Crystal record: PtCo2Ni (P4/mmm)

This crystal was modelled from FeCo2Ni (P4/mmm; itself made from FePt2Ni by substitution) by replacing Fe by Pt.

The geometry is from PBE (VASP, 450 eV cutoff) under symmetry constraints. Single-point runs followed with SCAN (VASP). Values from the machine-learned potential MACE-MPA-0 follow a separate relaxation.

Computing times, on virtual CPUs of a shared server
Method | k-points | One run
PBE (VASP) | 11×11×11 | 98 s on 1 CPU
SCAN (VASP) | 11×11×11 | 49 min on 2 CPUs
MACE-MPA-0 | n/a | under 1 s on 1 CPU
One run is the wall time to compute the 4-atom cell from scratch, at fixed geometry with those k-points, plus any analysis of its bands, orbitals and charges, which differs between methods.

The plasma energy is the unscreened one, from the bands' slopes on the Fermi surface, which was sampled on a fine grid of its own, and not on the k-mesh. It is not the plasmon's energy, which is shifted by transitions between bands. Among metals that have been measured, Drude fits to optical data mostly come within 10% of such values for simple and noble metals. They are up to about 40% lower for transition metals and their compounds, and lower still for strongly correlated ones. The mean over directions is a root mean square. Spin-orbit coupling can matter with Pt: in tests on metals with 5d elements, it lowered the plasma energy by 5% typically and 17% at most. Bulk PtCo2Ni was computed with parallel spins. At its relaxed geometry under PBE, the lower of two antiparallel starts ends about 75 meV per magnetic atom higher, and no other order was tried.

Formation energy (eV/atom): PBE gives −0.068, MACE-MPA-0 gives −0.056
Spin moment per atom (μB): PBE gives 1.16, SCAN gives 1.32
Volume per atom (Å³): PBE gives 12.22, MACE-MPA-0 gives 12.31
Drude plasma energy (mean over directions), in eV: PBE gives 6.54

It has no band gap in PBE, and the states at the Fermi level are mainly Co d.

At 0 K, MACE-MPA-0 finds no imaginary vibration in a supercell of 32 atoms.

The crystal is tetragonal (P4/mmm). Its primitive cell in extended XYZ format, in Å:
4
Lattice="3.6279 0 0 0 3.6279 0 0 0 3.7139" pbc="T T T"
Pt 0 0 0
Co 1.814 0 1.857
Co 0 1.814 1.857
Ni 1.814 1.814 0